Relaxed structures: Hf2ZrTiSi4

In Hf2ZrTiSi4, one Si atom in 16 (site 1 of 4) was replaced by As or Bi. All runs used one cell of 32 atoms, in which the atoms and the lattice relaxed.

Hf2ZrTiSi4 (Pm), relaxed in PBE (VASP):
{"group": "Pm", "cell": {"a": 5.219, "b": 3.754, "c": 6.858, "beta": 90.52}, "sites": [["Hf", "1a", 0.8738, 0, 0.1751], ["Hf", "1b", 0.374, 0.5, 0.3231], ["Si", "1a", 0.1407, 0, 0.5522], ["Si", "1a", 0.3527, 0, 0.0346], ["Si", "1b", 0.6408, 0.5, 0.9555], ["Si", "1b", 0.8653, 0.5, 0.459], ["Ti", "1b", 0.1245, 0.5, 0.8244], ["Zr", "1a", 0.6283, 0, 0.6761]]}

As substituting for Si (site 1 of 4) in Hf2ZrTiSi4 (Pm), 1 in 16, relaxed in PBE (VASP):
32
Lattice="-5.1991 0 6.8342 5.2493 0 6.8727 5.2242 7.5356 0.0192" pbc="T T T"
Ti 0.657 1.884 1.199
Zr 3.293 3.772 2.227
Si 0.752 0.008 3.07
Si 0.752 3.76 3.07
Si -0.695 1.884 3.705
Si 4.538 5.654 3.726
Hf 1.976 5.644 4.649
Hf 1.93 1.884 4.675
Hf 7.2 5.66 4.668
Hf -0.64 0 5.65
Hf -0.64 3.768 5.65
Hf 4.586 3.792 5.691
Si -3.353 0.005 6.592
Si 1.865 3.77 6.632
Si 7.096 3.763 6.63
Si 7.089 7.534 6.652
Si -1.859 1.884 7.143
Si 3.37 1.884 7.175
Si 8.592 5.645 7.192
Si 3.368 5.659 7.173
Ti 0.682 5.671 8.047
Ti 0.67 1.884 8.07
Ti 5.906 5.633 8.066
Zr 3.328 3.77 9.083
Zr 3.318 7.531 9.08
Zr 8.552 7.533 9.102
Si 0.809 3.831 9.891
Si 6.033 7.473 9.91
As -0.719 1.884 10.613
Si 4.563 5.65 10.58
Hf 1.986 1.884 11.481
Hf 4.611 7.511 12.544

Bi substituting for Si (site 1 of 4) in Hf2ZrTiSi4 (Pm), 1 in 16, relaxed in PBE (VASP):
32
Lattice="-5.2448 0 6.8883 5.286 0 6.9199 5.2654 7.6047 0.0158" pbc="T T T"
Ti 0.665 1.901 1.208
Zr 3.279 3.888 2.192
Si 0.754 0.008 3.099
Si 0.754 3.794 3.099
Si -0.714 1.901 3.721
Si 4.569 5.714 3.755
Hf 1.99 5.686 4.688
Hf 7.255 5.721 4.704
Hf 1.815 1.901 4.781
Hf -0.656 0.006 5.699
Hf -0.656 3.796 5.699
Hf 4.641 3.924 5.819
Si -3.368 0.016 6.627
Si 1.878 3.818 6.689
Si 7.163 3.786 6.658
Si 7.143 7.589 6.705
Si -1.868 1.901 7.227
Si 3.399 1.901 7.205
Si 3.365 5.717 7.219
Si 8.63 5.69 7.234
Ti 0.702 1.901 8.083
Ti 0.669 5.743 8.084
Ti 5.934 5.664 8.1
Zr 3.371 0.001 9.13
Zr 3.371 3.801 9.13
Zr 3.299 7.519 9.096
Si 0.86 3.925 9.921
Si 6.126 7.482 9.937
Bi -0.774 1.901 10.721
Si 4.59 5.693 10.659
Hf 2.058 1.901 11.572
Hf 4.661 7.483 12.723
